Relaxed structures: TaNbN2

The amount of F in TaNbN2 was varied, by putting it in place of one N atom (next to 6 Nb) in cells of 32 and 8 atoms. In each cell the atoms and the lattice relaxed.

TaNbN2 (P-6m2), relaxed in PBEsol (VASP):
{"group": "P-6m2", "cell": {"a": 2.93, "c": 11.462}, "sites": [["N", "1e", "2/3", "1/3", 0], ["N", "1f", "2/3", "1/3", 0.5], ["N", "2i", "2/3", "1/3", 0.2504], ["Nb", "2g", 0, 0, 0.1247], ["Ta", "2g", 0, 0, 0.3747]]}

F substituting for N (next to 6 Nb) in TaNbN2 (P-6m2), 6.25% F, relaxed in PBEsol (VASP):
{"group": "P-6m2", "cell": {"a": 5.864, "c": 11.554}, "sites": [["F", "1a", 0, 0, 0], ["N", "1b", 0, 0, 0.5], ["N", "2g", 0, 0, 0.2514], ["N", "3j", 0.0024, 0.5012, 0], ["N", "3k", 0.5001, 0.0002, 0.5], ["N", "6n", 0.0011, 0.5005, 0.2527], ["Nb", "2i", "2/3", "1/3", 0.1249], ["Nb", "6n", 0.171, 0.342, 0.1293], ["Ta", "2i", "2/3", "1/3", 0.3756], ["Ta", "6n", 0.1663, 0.3326, 0.3758]]}

F substituting for N (next to 6 Nb) in TaNbN2 (P-6m2), 25% F, relaxed in PBEsol (VASP):
8
Lattice="2.9153 0 0 -1.4576 2.5247 0 0 0 13.6489" pbc="T T T"
F 1.442 0.853 1.003
Nb 2.899 0.011 2.404
N 1.442 0.853 3.82
Ta 2.899 0.011 5.259
N 1.442 0.853 6.684
Ta 2.899 0.011 8.143
N 1.442 0.853 9.545
Nb 2.899 0.011 10.991
